Relaxed structures: Ga4Al4As3Sb5

In Ga4Al4As3Sb5, one Ga atom in 8 (site 1 of 4) was replaced by Zn, Sn or Hg. All runs used one cell of 32 atoms, in which the atoms and the lattice relaxed.

Ga4Al4As3Sb5 (P1), relaxed in PBE:
32
Lattice="-1.881 -4.2615 7.1485 1.8808 -4.261 -7.1482 12.6307 2.1307 7.1221" pbc="T T T"
Al 4.568 -4.261 -3.761
Ga 0.676 -4.261 -2.489
As 3.101 -4.262 -1.755
Ga 7.608 -4.261 -0.529
Ga 3.632 -6.392 -0.446
Ga 3.632 -2.131 -0.446
Sb 6.251 -2.13 0.311
Al 10.6 -2.131 1.417
Sb 2.202 -6.392 1.859
Sb 2.202 -2.131 1.859
As 13.023 -2.13 2.114
Al 6.44 -6.391 2.947
Al 6.44 -2.13 2.946
Al 2.687 -4.262 3.387
Sb 9.021 -2.131 3.603
Sb 5.294 -4.26 4.002
Sb 5.294 0.001 4.002
Ga -1.204 -4.261 4.659
Al 9.483 -4.262 5.13
Al 9.483 0 5.13
As 1.221 -4.262 5.393
Sb 12.099 -4.261 5.693
Sb 12.099 0.001 5.693
Ga 5.727 -4.261 6.62
As 8.178 -4.262 7.266
As 8.178 0 7.266
Sb 4.37 -2.13 7.459
Ga 12.232 -4.261 8.372
Ga 12.232 0 8.371
Al 8.719 -2.131 8.565
As 11.142 -2.13 9.262
Sb 7.14 -2.131 10.752

Zn substituting for Ga (site 1 of 4) in Ga4Al4As3Sb5 (P1), 1 in 8, relaxed in PBE:
32
Lattice="-1.8851 -4.2175 7.1637 1.8848 -4.2171 -7.1635 12.6547 2.1089 7.1365" pbc="T T T"
Al 4.542 -4.261 -3.751
Ga 0.714 -4.23 -2.507
As 3.099 -4.205 -1.759
Ga 3.599 -6.325 -0.493
Ga 7.638 -4.193 -0.51
Zn 3.618 -2.11 -0.483
Sb 6.2 -2.11 0.287
Al 10.631 -2.109 1.428
Sb 2.244 -2.109 1.801
Sb 2.23 -6.326 1.865
As 13.048 -2.11 2.123
Al 6.439 -6.326 2.939
Al 6.483 -2.107 2.918
Al 2.661 -4.173 3.412
Sb 9.045 -2.107 3.611
Sb 5.278 -4.202 4.029
Sb 5.276 -0.014 4.028
Ga -1.163 -4.204 4.658
Al 9.501 -4.222 5.16
Al 9.523 0.004 5.162
As 1.219 -4.231 5.406
Sb 12.106 -4.22 5.722
Sb 12.131 0.004 5.72
Ga 5.746 -4.24 6.655
As 8.19 -4.215 7.285
As 8.199 -0.003 7.281
Sb 4.344 -2.106 7.457
Ga 12.285 -4.217 8.402
Ga 12.301 0 8.409
Al 8.746 -2.109 8.594
As 11.162 -2.106 9.289
Sb 7.136 -2.111 10.763

Sn substituting for Ga (site 1 of 4) in Ga4Al4As3Sb5 (P1), 1 in 8, relaxed in PBE:
32
Lattice="-1.8683 -4.3227 7.1681 1.8688 -4.3226 -7.1678 12.6446 2.1603 7.1671" pbc="T T T"
Al 4.571 -4.332 -3.779
As 3.051 -4.504 -1.826
Sn 3.635 -2.165 -0.562
Ga 7.636 -4.351 -0.508
Ga 3.638 -6.483 -0.393
Sb 6.39 -2.168 0.397
Al 10.589 -2.163 1.43
Sb 2.186 -6.485 1.909
Sb 2.155 -2.162 1.917
As 13.019 -2.16 2.113
Al 6.457 -6.486 2.995
Al 6.455 -2.161 3.045
Al 2.707 -4.315 3.386
Sb 9.049 -2.16 3.662
Sb 5.308 -4.333 4.039
Sb 5.304 0.009 4.035
Ga 13.258 -2.193 4.628
Al 9.483 -4.327 5.169
Al 9.527 0.002 5.165
As 1.191 -4.146 5.344
Sb 12.095 -4.323 5.738
Sb 12.161 0.005 5.706
Ga 5.752 -4.3 6.668
As 8.196 -4.318 7.319
As 8.217 -0.009 7.309
Sb 4.398 -2.158 7.518
Ga 12.221 -4.322 8.424
Ga 12.201 0.002 8.399
Al 8.73 -2.163 8.606
As 11.159 -2.16 9.286
Sb 7.172 -2.165 10.822
Ga 11.399 -2.125 11.799

Hg substituting for Ga (site 1 of 4) in Ga4Al4As3Sb5 (P1), 1 in 8, relaxed in PBE:
32
Lattice="-1.8832 -4.2737 7.1712 1.8788 -4.2425 -7.1536 12.7222 2.1208 7.1553" pbc="T T T"
Al 4.578 -4.258 -3.747
Ga 0.666 -4.288 -2.512
As 3.062 -4.34 -1.808
Ga 3.622 -6.385 -0.468
Ga 7.696 -4.262 -0.494
Hg 3.691 -2.134 -0.456
Sb 6.368 -2.128 0.349
Al 10.65 -2.122 1.442
Sb 2.222 -6.385 1.88
Sb 2.168 -2.13 1.9
As 13.075 -2.119 2.13
Al 6.473 -6.393 2.972
Al 6.533 -2.133 2.986
Al 2.694 -4.23 3.417
Sb 9.104 -2.13 3.66
Sb 5.316 -4.25 4.038
Sb 5.317 -0.008 4.031
Ga -1.19 -4.238 4.654
Al 9.541 -4.271 5.181
Al 9.6 0.005 5.176
As 1.199 -4.2 5.365
Sb 12.145 -4.269 5.746
Sb 12.219 0.004 5.733
Ga 5.794 -4.267 6.668
As 8.236 -4.26 7.308
As 8.265 -0.025 7.295
Sb 4.382 -2.134 7.477
Ga 12.333 -4.272 8.429
Ga 12.318 -0.014 8.435
Al 8.788 -2.144 8.613
As 11.205 -2.147 9.302
Sb 7.184 -2.156 10.792
